Relaxed structures: Al2TaNbO8

In Al2TaNbO8, every O atom was replaced by S or Se. Each began in the structure of Al2TaNbO8, and the atoms and the lattice relaxed within its symmetry.

Al2TaNbO8 (Immm), relaxed in LDA (our DFT code):
{"group": "Immm", "cell": {"a": 5.918, "b": 6.335, "c": 6.445}, "sites": [["Al", "4f", 0.2493, 0.5, 0], ["Nb", "2b", 0, 0.5, 0.5], ["O", "4g", 0, 0.3086, 0], ["O", "4h", 0, 0.1919, 0.5], ["O", "8m", 0.2495, 0, 0.2021], ["Ta", "2a", 0, 0, 0]]}

Al2TaNbO8 (Immm), relaxed in r2SCAN-L (VASP):
{"group": "Immm", "cell": {"a": 5.979, "b": 6.389, "c": 6.505}, "sites": [["Al", "4f", 0.2492, 0.5, 0], ["Nb", "2b", 0, 0.5, 0.5], ["O", "4g", 0, 0.3091, 0], ["O", "4h", 0, 0.1916, 0.5], ["O", "8m", 0.2496, 0, 0.2024], ["Ta", "2a", 0, 0, 0]]}

Al2TaNbO8 (Immm), relaxed in HSE06 (our DFT code):
{"group": "Immm", "cell": {"a": 5.963, "b": 6.364, "c": 6.495}, "sites": [["Al", "4f", 0.2492, 0.5, 0], ["Nb", "2b", 0, 0.5, 0.5], ["O", "4g", 0, 0.3084, 0], ["O", "4h", 0, 0.1925, 0.5], ["O", "8m", 0.25, 0, 0.2002], ["Ta", "2a", 0, 0, 0]]}

Al2TaNbO8 (Immm), relaxed in HISS+SOC (our DFT code):
{"group": "Immm", "cell": {"a": 5.96, "b": 6.336, "c": 6.449}, "sites": [["Al", "4f", 0.2492, 0.5, 0], ["Nb", "2b", 0, 0.5, 0.5], ["O", "4g", 0, 0.3082, 0], ["O", "4h", 0, 0.1927, 0.5], ["O", "8m", 0.2499, 0, 0.2002], ["Ta", "2a", 0, 0, 0]]}

Al2TaNbS8 (Immm), unstable to distortion according to a learned potential, relaxed in r2SCAN (our DFT code):
{"group": "Immm", "cell": {"a": 6.929, "b": 8.049, "c": 8.571}, "sites": [["Al", "4f", 0.2494, 0, 0.5], ["Nb", "2b", 0, 0.5, 0.5], ["S", "4g", 0, 0.3074, 0], ["S", "4h", 0, 0.192, 0.5], ["S", "8m", 0.249, 0, 0.1976], ["Ta", "2a", 0, 0, 0]]}

Al2TaNbS8 (Immm), unstable to distortion according to a learned potential, relaxed in PBEsol (VASP):
{"group": "Immm", "cell": {"a": 6.856, "b": 8.019, "c": 8.445}, "sites": [["Al", "4f", 0.2493, 0, 0.5], ["Nb", "2b", 0, 0.5, 0.5], ["S", "4g", 0, 0.3054, 0], ["S", "4h", 0, 0.1945, 0.5], ["S", "8m", 0.2496, 0, 0.2013], ["Ta", "2a", 0, 0, 0]]}

Al2TaNbS8 (Immm), unstable to distortion according to a learned potential, relaxed in LDA (our DFT code):
{"group": "Immm", "cell": {"a": 6.811, "b": 7.966, "c": 8.356}, "sites": [["Al", "4f", 0.2494, 0, 0.5], ["Nb", "2b", 0, 0.5, 0.5], ["S", "4g", 0, 0.3051, 0], ["S", "4h", 0, 0.1946, 0.5], ["S", "8m", 0.2493, 0, 0.2027], ["Ta", "2a", 0, 0, 0]]}

Al2TaNbS8 (Immm), unstable to distortion according to a learned potential, relaxed in HSE06 (our DFT code):
{"group": "Immm", "cell": {"a": 6.897, "b": 8.03, "c": 8.648}, "sites": [["Al", "4f", 0.2494, 0, 0.5], ["Nb", "2b", 0, 0.5, 0.5], ["S", "4g", 0, 0.3083, 0], ["S", "4h", 0, 0.1914, 0.5], ["S", "8m", 0.2499, 0, 0.1944], ["Ta", "2a", 0, 0, 0]]}

Al2TaNbS8 (Immm), unstable to distortion according to a learned potential, relaxed in HISS+SOC (our DFT code):
{"group": "Immm", "cell": {"a": 6.897, "b": 7.991, "c": 8.657}, "sites": [["Al", "4f", 0.2495, 0, 0.5], ["Nb", "2b", 0, 0.5, 0.5], ["S", "4g", 0, 0.3092, 0], ["S", "4h", 0, 0.1904, 0.5], ["S", "8m", 0.2498, 0, 0.1926], ["Ta", "2a", 0, 0, 0]]}

Al2TaNbSe8 (Immm), unstable to distortion according to a learned potential, relaxed in PBEsol (VASP):
{"group": "Immm", "cell": {"a": 7.191, "b": 8.466, "c": 8.917}, "sites": [["Al", "4f", 0.249, 0, 0.5], ["Nb", "2b", 0, 0.5, 0.5], ["Se", "4g", 0, 0.304, 0], ["Se", "4h", 0, 0.196, 0.5], ["Se", "8m", 0.2495, 0, 0.202], ["Ta", "2a", 0, 0, 0]]}

Al2TaNbSe8 (Immm), unstable to distortion according to a learned potential, relaxed in LDA (our DFT code):
{"group": "Immm", "cell": {"a": 7.136, "b": 8.397, "c": 8.819}, "sites": [["Al", "4f", 0.2491, 0, 0.5], ["Nb", "2b", 0, 0.5, 0.5], ["Se", "4g", 0, 0.3037, 0], ["Se", "4h", 0, 0.1961, 0.5], ["Se", "8m", 0.2493, 0, 0.2031], ["Ta", "2a", 0, 0, 0]]}

Al2TaNbSe8 (Immm), unstable to distortion according to a learned potential, relaxed in r2SCAN-L (VASP):
{"group": "Immm", "cell": {"a": 7.264, "b": 8.503, "c": 9.054}, "sites": [["Al", "4f", 0.249, 0, 0.5], ["Nb", "2b", 0, 0.5, 0.5], ["Se", "4g", 0, 0.3063, 0], ["Se", "4h", 0, 0.1934, 0.5], ["Se", "8m", 0.2492, 0, 0.1989], ["Ta", "2a", 0, 0, 0]]}

Al2TaNbSe8 (Immm), unstable to distortion according to a learned potential, relaxed in HSE06 (our DFT code):
{"group": "Immm", "cell": {"a": 7.213, "b": 8.481, "c": 9.101}, "sites": [["Al", "4f", 0.2491, 0, 0.5], ["Nb", "2b", 0, 0.5, 0.5], ["Se", "4g", 0, 0.3066, 0], ["Se", "4h", 0, 0.1932, 0.5], ["Se", "8m", 0.2498, 0, 0.1965], ["Ta", "2a", 0, 0, 0]]}

Al2TaNbSe8 (Immm), unstable to distortion according to a learned potential, relaxed in HISS+SOC (our DFT code):
{"group": "Immm", "cell": {"a": 7.209, "b": 8.44, "c": 9.13}, "sites": [["Al", "4f", 0.2492, 0, 0.5], ["Nb", "2b", 0, 0.5, 0.5], ["Se", "4g", 0, 0.3078, 0], ["Se", "4h", 0, 0.1919, 0.5], ["Se", "8m", 0.2498, 0, 0.1942], ["Ta", "2a", 0, 0, 0]]}
